Relaxed structures: Mn2FeSi

One point defect at a time was put into Mn2FeSi: Si vacancy; Mn-on-Fe antisite. The perfect cell has 32 atoms. Its lattice was held, and the atoms relaxed.

A neutral Si vacancy in Mn2FeSi (I4/mmm), 32-atom cell, spin-polarized, relaxed in PBEsol (doubtful):
{"group": "I4mm", "cell": {"a": 5.518, "c": 22.386}, "sites": [["Fe", "8c", 0.2439, 0.2439, 0.1236], ["Fe", "8c", 0.2497, 0.2497, 0.8755], ["Mn", "2a", 0, 0, 0.1857], ["Mn", "2a", 0, 0, 0.3114], ["Mn", "2a", 0, 0, 0.6842], ["Mn", "2a", 0, 0, 0.8111], ["Mn", "4b", 0, 0.5, 0.0626], ["Mn", "4b", 0, 0.5, 0.4389], ["Mn", "8c", 0.2487, 0.2487, 0.0025], ["Mn", "8c", 0.2499, 0.2499, 0.7492], ["Si", "2a", 0, 0, 0.4348], ["Si", "2a", 0, 0, 0.5671], ["Si", "2a", 0, 0, 0.9366], ["Si", "4b", 0, 0.5, 0.1846], ["Si", "4b", 0, 0.5, 0.3146]]}

A neutral Mn-on-Fe antisite in Mn2FeSi (I4/mmm), 32-atom cell, spin-polarized, relaxed in PBEsol (doubtful):
{"group": "I-42m", "cell": {"a": 5.518, "c": 22.386}, "sites": [["Fe", "2b", 0, 0, 0.5], ["Fe", "4c", 0, 0.5, 0], ["Fe", "4d", 0, 0.5, 0.25], ["Fe", "4e", 0, 0, 0.2499], ["Mn", "2a", 0, 0, 0], ["Mn", "4e", 0, 0, 0.1252], ["Mn", "4e", 0, 0, 0.3745], ["Mn", "8h", 0, 0.5, 0.1251], ["Mn", "8i", 0.2476, 0.2476, 0.0626], ["Mn", "8i", 0.2491, 0.2491, 0.6867], ["Si", "8i", 0.2474, 0.2474, 0.4388], ["Si", "8i", 0.2498, 0.2498, 0.8103]]}
